Computed properties of GeSeTe (Immm)

The starting structure is a calculated one from the Alexandria database (agm002069066).

r2SCAN+D3(BJ): meta-GGA DFT (our DFT code), gave the structure
HSE06+D3(BJ): hybrid DFT (our DFT code), relaxed for itself
rVV10: plane-wave DFT (our DFT code), relaxed for itself
LDA: plane-wave DFT (VASP), relaxed for itself

Computing times, on virtual CPUs of a shared AMD EPYC server
Method | k-points | One run
r2SCAN+D3(BJ) (our DFT code) | 11×11×11 | 3.5 min on 2 CPUs
r2SCAN+D3(BJ) (GPAW) | 11×11×11 | not given
rVV10 (our DFT code) | 11×11×11 | 2 min on 1 CPU
LDA (VASP) | 11×11×11 | not given
r2SCAN+D3(BJ)-ATM (our DFT code) | 11×11×11 | 59 s on 2 CPUs
HSE06+D3(BJ) (our DFT code) | 9×9×9 | 98 s on 16 CPUs
One run is the wall time to compute the 6-atom cell from scratch, at fixed geometry with those k-points, plus any analysis of its bands, orbitals and charges, which differs between methods.

A machine-learned potential finds that this structure, once disturbed, distorts and gains at least 10 meV per atom. HSE06+D3(BJ) (our DFT code): In tests on layered crystals, this functional made a layer's own lattice about 1% too small, and put the layers about 3% too close. HSE06+D3(BJ) tends to make a metal's bands too wide and its moments too large, so a GGA is often nearer to measurement. The density of states is a broadened average over interpolated bands, and can be 20% or more from the value at the Fermi level itself. The k-mesh alone can make changes of about 3% in the density of states, so its trend here is hardly resolved.

Property | r2SCAN+D3(BJ) | HSE06+D3(BJ) | rVV10 | LDA
Formation energy (eV/atom) | −0.111 | −0.102 | −0.071 | n/a
Volume per atom (Å³) | 30.09 | 28.34 | 31.08 | 28.40
Bulk modulus (GPa) | n/a | n/a | 29 | n/a
Density of states at E_F (states/eV per atom) | 0.21 | 0.13 | 0.34 | 0.29
Shear modulus (GPa) | n/a | n/a | 6 | n/a
Highest phonon at Γ (cm⁻¹) | n/a | n/a | 256 | n/a

It has no band gap in r2SCAN+D3(BJ), and the states at the Fermi level are mainly Te p. It has none in HSE06+D3(BJ) either.

At 0 K, rVV10 finds no imaginary vibration at the zone centre.

The crystal is orthorhombic (Immm). Its primitive cell in extended XYZ format, in Å:
6
Lattice="3.7586 0 0 -1.8793 3.9003 6.1587 1.8793 -3.9003 6.1587" pbc="T T T"
Ge 0 0 1.668
Ge 0 0 10.649
Se 1.879 0 3.19
Se 1.879 0 9.127
Te 1.879 -1.91 6.159
Te 1.879 1.91 6.159